Trigonal AuNiSb2 from first principles

The starting structure is that of NiCuSb2 (P-3m1), with Cu replaced by Au.

How was it computed?
The geometry is from PBE (VASP, 450 eV cutoff) under symmetry constraints. Values from the machine-learned potential PET-OMat-S follow a separate relaxation.

Computing times, on virtual CPUs of a shared server
Method | k-points | One run
PBE (VASP) | 10×10×6 | 46 s on 1 CPU
PET-OMat-S | n/a | under 1 s on 1 CPU
One run is the wall time to compute the 4-atom cell from scratch, at fixed geometry with those k-points, plus any analysis of its bands, orbitals and charges, which differs between methods.

The density of states is a broadened average over interpolated bands, and can be 20% or more from the value at the Fermi level itself. PBE: This metal's shear constants change too much with the k-mesh or smearing to give. The properties listed below are for a state with no moment on Ni. The Fermi velocity is from interpolated bands, which at times puts it 10 to 20% too low.

Where are the atoms?
The crystal is trigonal (P-3m1). Its primitive cell in extended XYZ format, in Å:
4
Lattice="4.2118 0 0 -2.1059 3.6475 0 0 0 5.4396" pbc="T T T"
Ni 0 0 2.72
Sb 0 2.432 1.605
Sb 2.106 1.216 3.834
Au 0 0 0

What does the calculation predict?
Property | PBE | PET-OMat-S
Formation energy (eV/atom) | −0.170 | −0.184
Volume per atom (Å³) | 20.89 | 20.90
Bulk modulus (GPa) | 93 | 92
Density of states at E_F (states/eV per atom) | 0.45 | n/a
Highest phonon at Γ (cm⁻¹) | 186 | 201
Mean Fermi velocity (10⁵ m/s) | 6.6 | n/a

It has no band gap in PBE, and the states at the Fermi level are mainly Ni d and Sb p.

What is known of its stability?
At 0 K, PBE finds no imaginary vibration at the zone centre.